Relaxed structures from a DFT study of Pd on Hf's site in HfO2 (P42/nmc)

They can include metastable forms and reference structures, such as a clean host or a free molecule. Learned potentials proposed many of the starting structures, and made any amorphous part.

A periodic cell (Hf19O40Pd, charge -2), relaxed in r2SCAN:
60
Lattice="3.5764 7.1528 -5.2019 3.5764 7.1528 5.2019 7.1528 -3.5764 -5.2019" pbc="T T T"
O 9.756 2.331 -8.197
O 8.066 4.489 -7.46
Hf 6.254 4.533 -6.412
Hf 9.753 4.614 -6.411
O 9.73 2.772 -5.56
O 6.405 2.712 -5.513
O 6.342 6.364 -5.455
O 13.614 9.761 -5.537
O 9.774 6.406 -5.42
O 11.651 8.036 -4.957
O 7.988 8.219 -5.023
O 8.087 0.966 -4.916
O 4.797 4.481 -4.811
O 8.06 4.575 -4.824
Hf 7.982 -0.82 -4.034
Hf 4.419 2.67 -3.915
Hf 8.037 2.761 -3.883
Hf 4.455 6.249 -3.868
Hf 7.956 6.473 -3.925
Hf 11.601 9.822 -3.922
Hf 11.464 6.308 -3.796
Hf 8.086 9.864 -3.83
O 2.604 2.576 -2.984
O 9.881 2.604 -2.974
O 6.187 9.824 -2.955
O 6.217 2.608 -2.899
O 6.287 6.005 -2.897
O 9.695 5.982 -2.894
O 9.873 9.949 -2.87
O 6.286 -0.88 -2.849
O 8.19 8.072 -2.531
O 8.02 0.943 -2.353
O 4.44 0.877 -2.33
O 4.392 4.317 -2.257
O 4.223 7.669 -2.315
O 11.465 7.898 -2.328
O 8.08 11.622 -2.304
O 8.029 4.133 -2.13
Hf 6.233 1.013 -1.359
Hf 6.188 4.529 -1.361
Hf 6.229 11.685 -1.406
Hf 2.645 0.958 -1.325
Hf 2.58 4.549 -1.293
Hf 9.83 4.45 -1.27
Pd 5.54 8.756 -1.323
Hf 9.707 8.101 -1.243
O 2.494 2.718 -0.376
O 9.985 6.273 -0.344
O 6.668 10.03 -0.339
O 6.298 2.76 -0.233
O 6.326 6.011 -0.039
O 0.919 0.881 0.322
O 4.27 4.471 0.308
O 4.48 8.116 0.303
O 8.409 4.443 0.422
O 8.289 8.008 0.353
Hf 4.567 6.254 1.286
Hf 8.002 6.256 1.32
O 6.262 6.258 2.422
O 4.448 7.988 2.877

A periodic cell (Hf19O40Pd), relaxed in r2SCAN:
60
Lattice="3.5764 7.1528 -5.2019 3.5764 7.1528 5.2019 7.1528 -3.5764 -5.2019" pbc="T T T"
O 9.866 2.803 -8.1
O 8.032 4.487 -7.508
Hf 9.929 4.445 -6.574
Hf 6.289 4.477 -6.434
O 6.158 2.649 -5.494
O 9.951 2.696 -5.499
O 6.275 6.313 -5.527
O 13.37 9.836 -5.499
O 9.927 6.157 -5.433
O 4.493 4.537 -4.968
O 8.091 0.918 -4.931
O 8.013 4.427 -4.928
O 8.15 7.996 -4.851
O 11.589 8.041 -4.884
Hf 8.118 -0.85 -3.875
Hf 8.064 2.673 -3.863
Hf 4.456 2.778 -3.941
Hf 8.015 6.198 -3.88
Hf 4.5 6.287 -3.897
Hf 11.593 6.292 -3.85
Hf 8.053 9.787 -3.894
Hf 11.639 9.833 -3.916
O 6.252 5.908 -3.02
O 6.298 10.173 -3.01
O 2.686 2.574 -2.922
O 9.875 2.587 -2.936
O 6.251 2.768 -2.938
O 9.791 6.394 -2.853
O 9.837 9.714 -2.888
O 6.336 -1.031 -2.847
O 4.373 4.394 -2.359
O 8.176 11.69 -2.36
O 4.573 0.833 -2.284
O 7.986 0.942 -2.307
O 8.14 4.416 -2.313
O 11.672 8.029 -2.307
O 4.7 8.042 -2.216
O 7.849 8.052 -2.205
Hf 2.699 0.884 -1.437
Hf 6.245 4.405 -1.429
Hf 9.781 8.059 -1.372
Hf 6.315 11.674 -1.429
Hf 6.29 0.837 -1.18
Hf 2.682 4.435 -1.23
Hf 9.832 4.515 -1.18
Pd 6.265 8.044 -0.886
O 6.196 6.128 -0.385
O 2.677 2.604 -0.311
O 6.293 2.668 -0.295
O 6.313 9.964 -0.349
O 9.753 6.345 -0.231
O 4.457 4.387 0.243
O 8.072 4.472 0.31
O 0.796 0.926 0.359
O 4.673 8.043 0.353
O 7.844 8.039 0.373
Hf 4.508 6.144 1.251
Hf 8.112 6.221 1.359
O 6.279 6.37 2.256
O 4.398 8.109 2.927

A periodic cell (Hf19O40Pd, charge +2), relaxed in r2SCAN:
60
Lattice="3.5764 7.1528 -5.2019 3.5764 7.1528 5.2019 7.1528 -3.5764 -5.2019" pbc="T T T"
O 9.783 2.467 -8.152
O 8.078 4.368 -7.537
Hf 6.242 4.48 -6.664
Hf 9.773 4.577 -6.434
O 5.939 6.17 -5.638
O 9.897 2.714 -5.45
O 13.432 9.999 -5.485
O 6.299 2.875 -5.391
O 9.856 6.371 -5.387
O 7.978 1.007 -4.895
O 8.141 4.574 -4.938
O 7.908 8.028 -4.896
O 11.873 8.034 -4.942
Hf 8.032 -0.786 -3.951
Hf 4.39 6.227 -3.985
Hf 8.105 2.799 -3.927
Hf 8.001 9.778 -3.862
Hf 11.596 9.866 -3.897
Hf 4.619 2.713 -3.791
Hf 8.217 6.298 -3.838
Hf 11.696 6.411 -3.721
O 6.301 6.477 -3.162
O 9.886 2.717 -2.852
O 2.798 2.804 -2.85
O 6.278 -0.931 -2.808
O 6.372 2.688 -2.77
O 9.911 6.253 -2.787
O 6.194 9.584 -2.833
O 9.811 9.811 -2.827
O 4.639 4.567 -2.406
O 7.976 11.586 -2.447
O 8.102 0.832 -2.347
O 4.47 0.881 -2.272
O 8.082 4.563 -2.334
O 4.285 7.693 -2.278
O 11.615 8.005 -2.272
O 8.137 8.004 -2.248
Pd 6.155 7.834 -1.771
Hf 2.791 4.541 -1.402
Hf 6.304 0.878 -1.347
Hf 9.939 4.61 -1.327
Hf 6.25 11.877 -1.318
Hf 2.677 0.938 -1.173
Hf 6.352 4.382 -1.226
Hf 9.843 8.182 -1.161
O 6.197 6.323 -0.47
O 6.327 2.572 -0.2
O 2.65 2.786 -0.228
O 9.857 6.301 -0.208
O 5.588 8.92 -0.145
O 4.57 4.405 0.205
O 7.645 11.423 0.199
O 0.913 0.964 0.307
O 7.942 4.521 0.292
O 4.383 8.133 0.309
O 8.277 8.152 0.379
Hf 4.514 6.155 1.223
Hf 8.109 6.351 1.264
O 6.29 6.147 2.169
O 4.568 8.133 2.883

A periodic cell (Hf19O40Pd, charge +2, atomic moments summing to 1.8 μB), relaxed in r2SCAN:
60
Lattice="3.5764 7.1528 -5.2019 3.5764 7.1528 5.2019 7.1528 -3.5764 -5.2019" pbc="T T T"
O 9.848 2.83 -8.07
O 9.987 6.103 -7.931
O 8.02 4.518 -7.517
Hf 9.863 4.429 -6.504
Hf 6.265 4.481 -6.468
Hf 9.887 7.937 -6.343
O 6.082 2.689 -5.478
O 10.011 2.673 -5.481
O 6.286 6.3 -5.542
O 13.273 9.898 -5.487
O 9.881 6.147 -5.314
O 8.04 0.971 -4.968
O 8.055 4.389 -4.971
O 4.386 4.566 -5.007
O 11.702 7.955 -4.9
O 8.137 8.014 -4.809
Hf 4.445 2.802 -3.953
Hf 11.625 9.836 -3.972
Hf 8.103 -0.812 -3.921
Hf 7.996 6.169 -3.925
Hf 4.467 6.275 -3.896
Hf 8.054 9.818 -3.898
Hf 8.049 2.681 -3.812
Hf 4.605 -0.906 -3.725
Hf 11.492 6.274 -3.726
O 2.676 2.539 -2.976
O 6.239 5.894 -3.02
O 6.284 10.202 -3.017
O 9.88 2.564 -2.922
O 6.216 2.8 -2.922
O 9.825 9.691 -2.864
O 9.685 6.42 -2.729
O 4.358 4.4 -2.395
O 8.167 11.696 -2.396
O 7.969 0.98 -2.325
O 8.131 4.386 -2.33
O 11.654 8.002 -2.313
O 4.595 0.777 -2.233
O 4.747 8.039 -2.164
O 7.773 8.063 -2.156
Hf 2.683 0.894 -1.435
Hf 6.239 4.357 -1.438
Hf 6.286 11.738 -1.436
Hf 2.682 4.454 -1.267
Hf 9.818 8.087 -1.301
Hf 9.786 4.583 -1.143
Pd 6.258 8.047 -0.866
O 6.043 6.205 -0.48
O 6.464 9.89 -0.474
O 2.659 2.638 -0.336
O 6.396 2.623 -0.282
O 9.789 6.37 -0.11
O 4.552 4.374 0.194
O 7.962 4.567 0.298
O 0.806 0.925 0.389
O 7.85 8.007 0.396
O 4.659 8.087 0.389
Hf 4.496 6.138 1.245
O 6.266 6.41 2.218
O 4.349 8.17 2.967

A periodic cell (Hf19O40Pd, charge +4, atomic moments summing to 1.7 μB), relaxed in r2SCAN:
60
Lattice="3.5764 7.1528 -5.2019 3.5764 7.1528 5.2019 7.1528 -3.5764 -5.2019" pbc="T T T"
O 9.89 2.895 -8.036
O 9.896 6.014 -8.018
O 7.913 4.456 -7.635
Hf 9.553 4.486 -6.47
O 6.097 6.21 -5.632
O 6.254 2.763 -5.5
O 13.513 9.884 -5.475
O 9.844 2.691 -5.392
O 9.783 6.299 -5.384
O 7.969 1.013 -4.97
O 4.353 4.341 -5.032
O 8.034 4.537 -5.021
O 7.928 8.074 -4.997
O 11.839 7.996 -4.905
O 4.735 8.07 -4.618
Hf 4.489 2.517 -4.019
Hf 7.917 2.776 -3.975
Hf 4.383 6.099 -4.049
Hf 7.998 -0.71 -3.947
Hf 8.109 6.332 -3.936
Hf 8.052 9.814 -3.933
Hf 11.64 9.847 -3.891
Hf 11.674 6.332 -3.75
O 6.125 6.758 -3.105
O 9.828 9.798 -2.899
O 2.771 2.651 -2.833
O 6.216 2.676 -2.805
O 9.616 2.784 -2.815
O 9.853 6.322 -2.829
O 6.177 9.654 -2.82
O 7.861 4.713 -2.452
O 7.864 11.594 -2.457
O 4.436 0.71 -2.353
O 4.545 4.651 -2.424
O 8.131 8.092 -2.383
O 11.732 8.088 -2.359
O 8.011 0.776 -2.344
Pd 6.339 8.069 -1.64
Hf 9.671 4.462 -1.412
Hf 9.684 11.617 -1.436
Hf 6.211 0.814 -1.346
Hf 2.675 0.971 -1.251
Hf 6.22 4.3 -1.273
Hf 2.791 4.563 -1.335
Hf 9.914 8.042 -1.259
Hf 6.19 11.479 -1.213
O 4.488 8.08 -1.024
O 6.607 6.442 -0.546
O 10.153 6.089 -0.288
O 6.469 9.586 -0.302
O 6.292 2.549 -0.236
O 2.707 2.832 -0.23
O 8.003 4.447 0.142
O 4.643 4.538 0.184
O 8.536 7.902 0.354
O 4.496 8.036 0.422
Hf 8.044 6.191 1.32
Hf 4.24 6.173 1.421
O 6.167 6.151 2.066
O 4.434 8.004 2.929

A periodic cell (Hf19O40Pd, charge -4), relaxed in r2SCAN:
60
Lattice="3.5764 7.1528 -5.2019 3.5764 7.1528 5.2019 7.1528 -3.5764 -5.2019" pbc="T T T"
O 9.839 2.453 -8.131
O 8.207 4.511 -7.512
Hf 6.402 4.441 -6.454
Hf 9.974 4.496 -6.482
O 6.601 2.587 -5.684
O 9.601 2.714 -5.608
O 9.71 6.284 -5.563
O 6.368 6.287 -5.49
O 13.445 9.712 -5.484
O 8.025 8.114 -5.037
O 4.861 4.384 -4.892
O 8.161 0.799 -4.801
O 7.973 4.504 -4.813
O 11.018 8.155 -4.737
Hf 8.031 6.376 -3.976
Hf 8.098 9.855 -3.954
Hf 8.09 -1.061 -3.946
Hf 4.307 2.658 -3.878
Hf 8.021 2.655 -3.919
Hf 4.508 6.173 -3.896
Hf 11.557 6.332 -3.911
Hf 11.675 9.851 -3.887
O 6.182 2.575 -3.031
O 9.877 2.635 -2.961
O 6.279 10.078 -3.003
O 9.887 10.098 -2.99
O 6.343 -0.737 -2.931
O 6.297 6.04 -2.939
O 9.759 6.051 -2.888
O 2.569 2.508 -2.773
O 8.22 8.101 -2.568
O 4.382 7.968 -2.509
O 4.432 0.893 -2.375
O 4.396 4.364 -2.305
O 11.558 7.921 -2.285
O 8.177 11.745 -2.3
O 8.012 4.186 -2.205
O 8.048 1.105 -2.144
Hf 6.341 11.605 -1.492
Hf 6.221 4.599 -1.367
Hf 2.68 0.876 -1.328
Hf 6.22 1.003 -1.336
Hf 9.824 4.345 -1.339
Hf 9.752 7.95 -1.304
Hf 2.6 4.461 -1.212
Pd 6.313 8.872 -0.806
O 6.017 2.847 -0.397
O 2.63 2.607 -0.28
O 9.96 6.157 -0.342
O 6.277 6.13 -0.101
O 0.92 0.762 0.213
O 8.226 4.443 0.319
O 4.212 4.547 0.316
O 8.348 8.028 0.312
O 6.108 10.662 0.284
O 4.2 8.04 0.377
Hf 4.611 6.276 1.338
Hf 8.101 6.262 1.297
O 6.374 6.25 2.375
O 4.476 7.859 2.902

A periodic cell (Hf19O40Pd, charge -3, atomic moments summing to 1 μB), relaxed in r2SCAN:
60
Lattice="3.5764 7.1528 -5.2019 3.5764 7.1528 5.2019 7.1528 -3.5764 -5.2019" pbc="T T T"
O 9.775 2.386 -8.148
O 8.161 4.51 -7.511
Hf 9.949 4.523 -6.456
Hf 6.407 4.485 -6.422
O 9.561 2.708 -5.605
O 9.611 6.313 -5.578
O 6.332 6.296 -5.479
O 13.333 9.728 -5.495
O 6.326 2.71 -5.422
O 4.517 4.447 -4.959
O 7.934 8.208 -4.926
O 7.984 0.876 -4.777
O 7.948 4.49 -4.827
O 11.086 8.099 -4.678
Hf 8.041 -1.057 -4.005
Hf 8.043 6.369 -3.968
Hf 4.513 2.699 -3.859
Hf 4.459 6.231 -3.857
Hf 11.593 6.249 -3.877
Hf 8.168 9.938 -3.856
Hf 11.637 9.871 -3.933
Hf 8.081 2.691 -3.835
O 9.944 2.66 -2.952
O 9.774 5.838 -3.01
O 6.27 6.024 -2.953
O 6.255 10.052 -3.031
O 6.338 -0.701 -2.918
O 2.698 2.593 -2.947
O 6.224 2.662 -2.86
O 9.925 9.911 -2.778
O 4.295 7.974 -2.565
O 8.345 7.846 -2.48
O 8.22 11.689 -2.363
O 4.496 0.953 -2.282
O 4.432 4.395 -2.289
O 8.032 4.197 -2.183
O 11.55 7.785 -2.218
O 8.078 1.17 -2.127
Hf 9.87 4.41 -1.369
Hf 6.251 4.59 -1.357
Hf 6.384 11.651 -1.43
Hf 2.727 0.906 -1.333
Hf 6.292 1.016 -1.262
Hf 2.627 4.476 -1.267
Pd 6.908 8.788 -1.295
Hf 9.869 8.08 -1.169
O 2.426 2.653 -0.381
O 9.941 6.207 -0.35
O 6.157 2.876 -0.21
O 5.799 10.174 -0.219
O 6.274 6.099 -0.075
O 0.844 0.747 0.161
O 4.199 4.51 0.307
O 8.261 4.488 0.341
O 4.238 8.022 0.291
O 8.216 8.044 0.364
Hf 4.65 6.309 1.294
Hf 8.104 6.252 1.329
O 6.379 6.303 2.399
O 4.548 7.968 2.831

A periodic cell (Hf19O40Pd, charge -1, atomic moments summing to 1 μB), relaxed in r2SCAN:
60
Lattice="3.5764 7.1528 -5.2019 3.5764 7.1528 5.2019 7.1528 -3.5764 -5.2019" pbc="T T T"
O 9.768 2.741 -7.974
O 8.11 4.71 -7.383
Hf 10.002 4.504 -6.473
Hf 6.38 4.423 -6.369
O 6.386 6.347 -5.629
O 6.144 2.595 -5.495
O 9.869 2.729 -5.432
O 9.719 6.248 -5.382
O 13.348 9.739 -5.41
O 4.582 4.562 -5.005
O 8.049 8.175 -5.025
O 8.138 0.958 -4.811
O 7.932 4.432 -4.794
O 11.495 7.938 -4.793
Hf 8.175 -0.915 -3.966
Hf 4.441 2.711 -4.048
Hf 7.947 6.378 -4.014
Hf 11.664 9.791 -3.98
Hf 4.404 6.225 -3.811
Hf 8.187 9.828 -3.839
Hf 4.691 -0.892 -3.739
Hf 8.116 2.703 -3.728
Hf 11.435 6.205 -3.697
O 6.25 5.875 -3.071
O 6.351 10.213 -3.096
O 6.198 2.723 -2.926
O 9.983 2.658 -2.866
O 9.624 6.176 -2.756
O 9.968 9.82 -2.811
O 6.487 -0.889 -2.745
O 8 8.087 -2.487
O 4.637 0.851 -2.372
O 4.257 4.347 -2.43
O 8.308 11.73 -2.434
O 8.103 1.092 -2.175
O 11.575 7.859 -2.225
O 4.66 8.011 -2.247
O 8.059 4.179 -2.111
Hf 2.769 0.913 -1.525
Hf 6.12 4.378 -1.493
Hf 6.466 11.674 -1.475
Hf 9.685 8 -1.339
Hf 6.352 0.889 -1.215
Hf 2.581 4.506 -1.177
Hf 9.813 4.464 -1.147
Pd 6.271 8.012 -0.916
O 5.904 6.113 -0.521
O 6.613 9.935 -0.536
O 2.445 2.61 -0.45
O 6.352 2.72 -0.227
O 9.892 6.318 -0.162
O 4.367 4.345 0.179
O 7.989 7.929 0.218
O 0.721 0.817 0.42
O 8.188 4.516 0.441
O 4.371 8.101 0.359
Hf 4.546 6.167 1.172
O 6.318 6.533 2.071
O 6.237 9.578 2.067
O 4.404 8.158 3.014

A periodic cell (Hf19O40Pd, charge +1, atomic moments summing to 0.9 μB), relaxed in r2SCAN:
60
Lattice="3.5764 7.1528 -5.2019 3.5764 7.1528 5.2019 7.1528 -3.5764 -5.2019" pbc="T T T"
O 9.873 2.815 -8.087
O 8.025 4.484 -7.52
Hf 9.9 4.435 -6.541
Hf 6.282 4.463 -6.454
O 6.155 2.664 -5.476
O 9.95 2.682 -5.479
O 6.274 6.293 -5.54
O 13.354 9.848 -5.491
O 9.901 6.16 -5.391
O 8.055 0.926 -4.954
O 8.049 4.413 -4.958
O 4.444 4.525 -4.99
O 11.626 8.017 -4.892
O 8.134 8.004 -4.835
Hf 8.11 -0.841 -3.9
Hf 8.063 2.671 -3.851
Hf 4.46 2.772 -3.939
Hf 8.018 6.176 -3.914
Hf 4.495 6.264 -3.917
Hf 8.056 9.818 -3.922
Hf 11.636 9.832 -3.935
Hf 11.555 6.287 -3.814
O 6.256 5.892 -3.031
O 6.297 10.193 -3.027
O 2.681 2.555 -2.949
O 9.877 2.557 -2.924
O 6.247 2.8 -2.924
O 9.823 9.695 -2.877
O 6.363 -1.054 -2.809
O 9.753 6.42 -2.812
O 4.372 4.399 -2.377
O 8.177 11.693 -2.379
O 4.588 0.828 -2.274
O 7.974 0.953 -2.32
O 8.151 4.405 -2.329
O 11.675 8.028 -2.315
O 4.737 8.04 -2.192
O 7.803 8.057 -2.167
Hf 2.695 0.885 -1.435
Hf 6.248 4.403 -1.435
Hf 6.308 11.683 -1.436
Hf 9.82 8.066 -1.331
Hf 6.3 0.823 -1.161
Hf 2.691 4.452 -1.25
Hf 9.821 4.526 -1.164
Pd 6.272 8.044 -0.902
O 6.157 6.178 -0.39
O 6.351 9.908 -0.376
O 2.686 2.628 -0.331
O 6.323 2.658 -0.288
O 9.78 6.34 -0.187
O 4.508 4.401 0.212
O 8.044 4.494 0.3
O 4.651 8.06 0.348
O 0.822 0.92 0.361
O 7.867 8.024 0.367
Hf 4.509 6.157 1.255
Hf 8.143 6.219 1.391
O 6.284 6.39 2.242
O 4.378 8.115 2.924

A periodic cell (Hf19O40Pd, charge +3, atomic moments summing to 0.9 μB), relaxed in r2SCAN:
60
Lattice="3.5764 7.1528 -5.2019 3.5764 7.1528 5.2019 7.1528 -3.5764 -5.2019" pbc="T T T"
O 9.894 2.902 -8.072
O 7.903 4.437 -7.64
Hf 6.107 4.479 -6.631
Hf 9.543 4.506 -6.488
O 6.109 6.206 -5.572
O 6.273 2.763 -5.511
O 13.54 9.863 -5.526
O 9.829 2.685 -5.448
O 9.764 6.326 -5.429
O 7.967 1.002 -4.959
O 4.358 4.33 -5.029
O 8.051 4.539 -5.02
O 7.923 8.076 -4.979
O 11.847 8.009 -4.904
O 4.706 8.061 -4.63
Hf 4.388 6.094 -4.058
Hf 7.982 -0.723 -3.951
Hf 4.519 2.531 -3.996
Hf 7.949 2.774 -3.972
Hf 8.132 6.328 -3.936
Hf 8.031 9.805 -3.916
Hf 11.629 9.845 -3.896
Hf 11.708 6.352 -3.76
O 6.137 6.725 -3.055
O 6.297 -1.126 -2.852
O 9.691 2.797 -2.881
O 9.873 6.33 -2.863
O 9.816 9.786 -2.906
O 2.791 2.7 -2.832
O 6.234 2.67 -2.829
O 6.171 9.646 -2.82
O 7.9 4.678 -2.459
O 7.873 11.575 -2.45
O 4.422 0.734 -2.353
O 4.571 4.668 -2.406
O 8.126 8.058 -2.362
O 8.024 0.791 -2.337
O 11.728 8.099 -2.349
Pd 6.337 8.039 -1.602
Hf 6.206 0.861 -1.371
Hf 9.701 4.448 -1.427
Hf 2.799 4.54 -1.344
Hf 9.909 8.042 -1.254
Hf 2.674 0.953 -1.235
Hf 6.256 4.413 -1.23
Hf 6.197 11.455 -1.222
O 4.477 8.069 -1.021
O 6.497 6.375 -0.44
O 6.297 2.587 -0.253
O 10.121 6.111 -0.319
O 6.433 9.575 -0.277
O 2.668 2.804 -0.239
O 8.051 4.428 0.161
O 4.579 4.476 0.199
O 8.522 7.926 0.361
O 4.415 8.062 0.447
Hf 4.313 6.16 1.349
Hf 7.972 6.207 1.263
O 6.155 6.127 2.182
O 4.465 8.057 2.935

A periodic cell (Hf19O40Pd, charge -4), relaxed in r2SCAN:
60
Lattice="3.5764 7.1528 -5.2019 3.5764 7.1528 5.2019 7.1528 -3.5764 -5.2019" pbc="T T T"
O 9.746 2.254 -8.25
O 8.133 4.244 -7.377
Hf 6.25 4.474 -6.526
Hf 9.81 4.623 -6.358
O 6.563 6.316 -5.677
O 6.624 2.68 -5.643
O 9.811 2.712 -5.582
O 13.758 9.759 -5.591
O 9.77 6.494 -5.464
O 8.052 8.245 -5.032
O 11.563 8.208 -4.966
O 4.806 4.419 -4.862
O 8.168 0.871 -4.847
O 8.194 4.56 -4.746
O 11.224 4.62 -4.719
Hf 7.994 6.462 -3.959
Hf 7.965 2.717 -3.919
Hf 4.362 6.262 -3.892
Hf 11.512 6.474 -3.946
Hf 7.946 -0.915 -3.833
Hf 4.214 2.745 -3.847
Hf 7.901 9.944 -3.839
Hf 11.518 9.925 -3.824
O 6.236 5.946 -3.096
O 9.775 2.525 -2.97
O 6.128 2.691 -2.946
O 6.145 10.027 -2.868
O 9.733 9.994 -2.915
O 6.161 -0.774 -2.831
O 2.428 2.63 -2.751
O 9.756 6.086 -2.85
O 8.095 8.088 -2.557
O 4.139 7.934 -2.475
O 4.314 0.962 -2.403
O 11.415 8.031 -2.351
O 7.91 0.947 -2.298
O 4.312 4.316 -2.287
O 7.989 11.627 -2.263
O 8.047 4.064 -2.155
Hf 6.169 4.539 -1.45
Hf 6.125 1.1 -1.365
Hf 6.133 11.607 -1.358
Hf 9.789 4.438 -1.29
Hf 2.484 4.541 -1.304
Hf 9.639 8.056 -1.306
Hf 2.63 1.028 -1.221
O 7.231 6.025 -0.647
Pd 5.763 7.407 -0.522
O 6.384 2.843 -0.317
O 10.042 6.272 -0.31
O 2.756 2.788 -0.242
O 6.211 10.066 -0.034
O 1.145 0.904 0.344
O 4.585 4.55 0.288
O 8.384 8.219 0.335
O 8.653 4.408 0.536
Hf 8.05 6.352 1.161
Hf 4.437 6.278 1.38
O 6.346 5.888 2.116
O 4.503 7.712 3.01

A periodic cell (Hf19O40Pd, charge -2), relaxed in r2SCAN:
60
Lattice="3.5764 7.1528 -5.2019 3.5764 7.1528 5.2019 7.1528 -3.5764 -5.2019" pbc="T T T"
O 9.807 2.325 -8.224
O 8.123 4.424 -7.567
Hf 6.375 4.492 -6.442
Hf 9.894 4.542 -6.438
O 9.502 2.703 -5.67
O 6.242 6.287 -5.471
O 9.681 6.336 -5.543
O 13.431 9.812 -5.548
O 6.311 2.709 -5.448
O 4.483 4.44 -4.952
O 7.972 4.509 -4.902
O 7.972 0.846 -4.834
O 7.94 8.126 -4.817
O 11.276 8.128 -4.812
Hf 8.098 9.998 -4.006
Hf 8.037 -0.991 -3.89
Hf 8.126 2.69 -3.921
Hf 4.466 6.303 -3.925
Hf 8.034 6.31 -3.887
Hf 11.616 6.276 -3.935
Hf 11.609 9.857 -3.881
Hf 4.543 2.745 -3.768
O 9.939 2.669 -2.979
O 9.847 5.939 -2.988
O 6.216 6.018 -2.955
O 6.257 -0.694 -2.909
O 6.331 2.641 -2.886
O 2.667 2.659 -2.923
O 6.322 9.829 -2.909
O 9.824 9.804 -2.847
O 4.221 7.981 -2.561
O 8.199 11.685 -2.385
O 4.485 4.32 -2.259
O 8.075 4.331 -2.293
O 8.235 7.634 -2.257
O 11.546 7.854 -2.269
O 8.139 0.992 -2.247
O 4.506 1.089 -2.22
Hf 9.896 4.473 -1.392
Hf 6.311 4.603 -1.358
Hf 6.411 11.7 -1.398
Hf 2.745 0.93 -1.274
Hf 6.34 0.995 -1.307
Hf 2.661 4.478 -1.328
Pd 6.981 8.78 -1.278
Hf 9.892 8.08 -1.194
O 2.626 2.705 -0.277
O 6.108 2.841 -0.275
O 9.831 6.227 -0.298
O 5.88 10.079 -0.289
O 6.284 6.119 -0.072
O 0.894 0.89 0.177
O 8.156 4.429 0.267
O 4.197 4.613 0.29
O 4.217 8.018 0.3
O 8.035 8.11 0.36
Hf 8.076 6.213 1.229
Hf 4.688 6.35 1.328
O 6.435 6.316 2.425
O 4.575 7.962 2.856

A periodic cell (Hf19O40Pd, charge +4, net moment 2 μB), relaxed in HSE06:
60
Lattice="3.5764 7.1528 -5.2019 3.5764 7.1528 5.2019 7.1528 -3.5764 -5.2019" pbc="T T T"
O 9.896 2.884 -8.011
O 9.905 6.03 -7.992
O 7.93 4.453 -7.647
Hf 6.118 4.46 -6.636
Hf 9.56 4.486 -6.461
O 6.092 6.215 -5.622
O 6.246 2.758 -5.481
O 13.506 9.886 -5.45
O 9.836 2.693 -5.368
O 9.798 6.291 -5.356
O 7.97 1.019 -4.993
O 4.356 4.336 -5.047
O 8.02 4.538 -5.033
O 7.935 8.075 -5.021
O 11.831 7.986 -4.921
O 4.735 8.076 -4.607
Hf 4.492 2.51 -4.02
Hf 7.92 2.779 -3.974
Hf 4.39 6.086 -4.044
Hf 8.009 -0.687 -3.945
Hf 8.082 6.336 -3.934
Hf 8.057 9.819 -3.94
Hf 11.646 9.84 -3.892
Hf 11.653 6.323 -3.751
O 6.115 6.807 -3.117
O 9.832 9.812 -2.881
O 2.761 2.643 -2.83
O 6.218 2.672 -2.785
O 9.616 2.784 -2.793
O 9.831 6.32 -2.8
O 6.18 9.66 -2.81
O 7.85 4.711 -2.467
O 7.871 11.592 -2.468
O 4.442 0.71 -2.367
O 8.015 0.79 -2.362
O 4.541 4.635 -2.44
O 8.114 8.109 -2.399
O 11.726 8.083 -2.375
Pd 6.341 8.09 -1.653
Hf 9.656 4.462 -1.417
Hf 6.216 0.803 -1.342
Hf 2.685 0.973 -1.266
Hf 6.215 4.275 -1.276
Hf 2.788 4.565 -1.337
Hf 9.911 8.035 -1.262
Hf 6.195 11.483 -1.21
O 4.506 8.071 -1.018
O 6.603 6.46 -0.584
O 10.159 6.072 -0.263
O 6.47 9.573 -0.312
O 6.293 2.54 -0.214
O 2.701 2.835 -0.219
O 7.994 4.449 0.127
O 4.644 4.546 0.168
O 8.536 7.894 0.344
O 4.514 8.026 0.401
Hf 8.058 6.185 1.335
Hf 4.243 6.176 1.437
O 6.175 6.147 2.075
O 4.43 8.004 2.914

A periodic cell (Hf19O40Pd, charge +3, net moment 1 μB), relaxed in HSE06:
60
Lattice="3.5764 7.1528 -5.2019 3.5764 7.1528 5.2019 7.1528 -3.5764 -5.2019" pbc="T T T"
O 9.888 2.891 -8.056
O 7.908 4.439 -7.667
Hf 6.116 4.474 -6.626
Hf 9.548 4.512 -6.495
O 6.103 6.214 -5.57
O 6.265 2.752 -5.498
O 13.554 9.864 -5.51
O 9.826 2.696 -5.437
O 9.761 6.328 -5.412
O 7.973 1.013 -4.981
O 4.368 4.318 -5.036
O 8.027 4.545 -5.048
O 7.934 8.089 -5.008
O 11.839 7.997 -4.922
O 4.725 8.066 -4.574
Hf 4.522 2.507 -3.999
Hf 7.945 2.787 -3.981
Hf 4.394 6.074 -4.032
Hf 7.997 -0.688 -3.933
Hf 8.089 6.336 -3.936
Hf 8.026 9.809 -3.911
Hf 11.626 9.841 -3.9
Hf 11.691 6.337 -3.75
O 6.122 6.756 -3.072
O 9.69 2.811 -2.877
O 9.814 9.784 -2.889
O 6.302 -1.106 -2.834
O 2.784 2.692 -2.817
O 6.236 2.666 -2.815
O 9.847 6.32 -2.841
O 6.171 9.646 -2.787
O 7.887 4.668 -2.486
O 7.879 11.581 -2.459
O 4.428 0.746 -2.374
O 8.035 0.809 -2.355
O 4.552 4.647 -2.417
O 8.104 8.058 -2.36
O 11.723 8.088 -2.372
Pd 6.333 8.038 -1.601
Hf 6.213 0.865 -1.359
Hf 9.693 4.444 -1.443
Hf 2.686 0.955 -1.261
Hf 2.785 4.538 -1.335
Hf 9.908 8.022 -1.266
Hf 6.248 4.424 -1.235
Hf 6.214 11.433 -1.209
O 4.487 8.074 -1.009
O 6.492 6.393 -0.457
O 10.184 6.07 -0.303
O 6.44 9.546 -0.26
O 6.308 2.597 -0.234
O 2.661 2.805 -0.219
O 8.052 4.434 0.133
O 4.573 4.486 0.19
O 8.55 7.9 0.353
O 4.415 8.063 0.406
Hf 7.976 6.197 1.266
Hf 4.31 6.17 1.351
O 6.161 6.149 2.195
O 4.464 8.061 2.921
